Relaxed structures: HfZrPtS6

In HfZrPtS6, one S atom in 24 (site 5 of 6) was replaced by N, P or As. All runs used one cell of 36 atoms, in which the atoms and the lattice relaxed.

N substituting for S (site 5 of 6) in HfZrPtS6 (P3m1), 1 in 24, spin-polarized, relaxed in r2SCAN+D3(BJ):
{"group": "P3m1", "cell": {"a": 7.186, "c": 16.842}, "sites": [["Hf", "1c", "2/3", "1/3", 0.3252], ["Hf", "3d", 0.1667, 0.3333, 0.3254], ["N", "1a", 0, 0, 0.9567], ["Pt", "1c", "2/3", "1/3", 0.9978], ["Pt", "3d", 0.1624, 0.3248, 0.9967], ["S", "1a", 0, 0, 0.2392], ["S", "1a", 0, 0, 0.5874], ["S", "1b", "1/3", "2/3", 0.0616], ["S", "1b", "1/3", "2/3", 0.4116], ["S", "1b", "1/3", "2/3", 0.7627], ["S", "3d", 0.0003, 0.5001, 0.239], ["S", "3d", 0.3325, 0.1662, 0.7633], ["S", "3d", 0.3335, 0.1668, 0.4115], ["S", "3d", 0.3346, 0.1673, 0.0693], ["S", "3d", 0.5003, 0.0006, 0.5879], ["S", "3d", 0.5011, 0.0023, 0.9257], ["Zr", "1c", "2/3", "1/3", 0.6757], ["Zr", "3d", 0.1666, 0.3332, 0.6753]]}

N substituting for S (site 5 of 6) in HfZrPtS6 (P3m1), 1 in 24, spin-polarized, relaxed in rVV10:
{"group": "P3m1", "cell": {"a": 7.28, "c": 16.793}, "sites": [["Hf", "1c", "2/3", "1/3", 0.3252], ["Hf", "3d", 0.1667, 0.3334, 0.3254], ["N", "1a", 0, 0, 0.9554], ["Pt", "1c", "2/3", "1/3", 0.998], ["Pt", "3d", 0.162, 0.324, 0.9968], ["S", "1a", 0, 0, 0.238], ["S", "1a", 0, 0, 0.5862], ["S", "1b", "1/3", "2/3", 0.0639], ["S", "1b", "1/3", "2/3", 0.4128], ["S", "1b", "1/3", "2/3", 0.7635], ["S", "3d", 0.0003, 0.5002, 0.2378], ["S", "3d", 0.3327, 0.1663, 0.7641], ["S", "3d", 0.3335, 0.1668, 0.4127], ["S", "3d", 0.3347, 0.1674, 0.0717], ["S", "3d", 0.5002, 0.0004, 0.5866], ["S", "3d", 0.5012, 0.0025, 0.9238], ["Zr", "1c", "2/3", "1/3", 0.675], ["Zr", "3d", 0.1665, 0.333, 0.6751]]}

P substituting for S (site 5 of 6) in HfZrPtS6 (P3m1), 1 in 24, spin-polarized, relaxed in r2SCAN+D3(BJ):
{"group": "P3m1", "cell": {"a": 7.237, "c": 16.787}, "sites": [["Hf", "1c", "2/3", "1/3", 0.3264], ["Hf", "3d", 0.1667, 0.3333, 0.3263], ["P", "1a", 0, 0, 0.9332], ["Pt", "1c", "2/3", "1/3", 0.9957], ["Pt", "3d", 0.1673, 0.3345, 0.9954], ["S", "1a", 0, 0, 0.2404], ["S", "1a", 0, 0, 0.5886], ["S", "1b", "1/3", "2/3", 0.0745], ["S", "1b", "1/3", "2/3", 0.4123], ["S", "1b", "1/3", "2/3", 0.7629], ["S", "3d", 0.0016, 0.5008, 0.9258], ["S", "3d", 0.331, 0.1655, 0.7643], ["S", "3d", 0.3325, 0.1662, 0.0661], ["S", "3d", 0.3331, 0.1665, 0.4123], ["S", "3d", 0.5001, 0.0001, 0.2407], ["S", "3d", 0.501, 0.002, 0.5895], ["Zr", "1c", "2/3", "1/3", 0.6778], ["Zr", "3d", 0.1668, 0.3335, 0.6757]]}

P substituting for S (site 5 of 6) in HfZrPtS6 (P3m1), 1 in 24, spin-polarized, relaxed in rVV10:
{"group": "P3m1", "cell": {"a": 7.332, "c": 16.756}, "sites": [["Hf", "1c", "2/3", "1/3", 0.3263], ["Hf", "3d", 0.1666, 0.3333, 0.3265], ["P", "1a", 0, 0, 0.9312], ["Pt", "1c", "2/3", "1/3", 0.9965], ["Pt", "3d", 0.1671, 0.3342, 0.9961], ["S", "1a", 0, 0, 0.2394], ["S", "1a", 0, 0, 0.5869], ["S", "1b", "1/3", "2/3", 0.0776], ["S", "1b", "1/3", "2/3", 0.4135], ["S", "1b", "1/3", "2/3", 0.7629], ["S", "3d", 0.0016, 0.5008, 0.9246], ["S", "3d", 0.3308, 0.1654, 0.7644], ["S", "3d", 0.3323, 0.1661, 0.0689], ["S", "3d", 0.3332, 0.1666, 0.4135], ["S", "3d", 0.5, 0, 0.2397], ["S", "3d", 0.5011, 0.0022, 0.5878], ["Zr", "1c", "2/3", "1/3", 0.6772], ["Zr", "3d", 0.1668, 0.3336, 0.6747]]}

As substituting for S (site 5 of 6) in HfZrPtS6 (P3m1), 1 in 24, spin-polarized, relaxed in r2SCAN+D3(BJ):
{"group": "P3m1", "cell": {"a": 7.251, "c": 16.789}, "sites": [["As", "1a", 0, 0, 0.9243], ["Hf", "1c", "2/3", "1/3", 0.3265], ["Hf", "3d", 0.1666, 0.3333, 0.3265], ["Pt", "1c", "2/3", "1/3", 0.9961], ["Pt", "3d", 0.1692, 0.3384, 0.9966], ["S", "1a", 0, 0, 0.2408], ["S", "1a", 0, 0, 0.5884], ["S", "1b", "1/3", "2/3", 0.0781], ["S", "1b", "1/3", "2/3", 0.4123], ["S", "1b", "1/3", "2/3", 0.7622], ["S", "3d", 0.003, 0.5015, 0.9271], ["S", "3d", 0.3304, 0.1652, 0.7639], ["S", "3d", 0.3313, 0.1656, 0.0658], ["S", "3d", 0.3332, 0.1666, 0.4124], ["S", "3d", 0.5, 0.0001, 0.2411], ["S", "3d", 0.5014, 0.0028, 0.5894], ["Zr", "1c", "2/3", "1/3", 0.6781], ["Zr", "3d", 0.1669, 0.3339, 0.675]]}

As substituting for S (site 5 of 6) in HfZrPtS6 (P3m1), 1 in 24, spin-polarized, relaxed in rVV10:
{"group": "P3m1", "cell": {"a": 7.345, "c": 16.773}, "sites": [["As", "1a", 0, 0, 0.9216], ["Hf", "1c", "2/3", "1/3", 0.3264], ["Hf", "3d", 0.1666, 0.3332, 0.3268], ["Pt", "1c", "2/3", "1/3", 0.997], ["Pt", "3d", 0.1692, 0.3383, 0.9974], ["S", "1a", 0, 0, 0.24], ["S", "1a", 0, 0, 0.5865], ["S", "1b", "1/3", "2/3", 0.0816], ["S", "1b", "1/3", "2/3", 0.4136], ["S", "1b", "1/3", "2/3", 0.7621], ["S", "3d", 0.0001, 0.5001, 0.2403], ["S", "3d", 0.0031, 0.5015, 0.926], ["S", "3d", 0.3299, 0.1649, 0.7638], ["S", "3d", 0.3309, 0.1655, 0.0685], ["S", "3d", 0.3334, 0.1667, 0.4136], ["S", "3d", 0.5016, 0.0033, 0.5876], ["Zr", "1c", "2/3", "1/3", 0.6778], ["Zr", "3d", 0.1671, 0.3342, 0.6737]]}
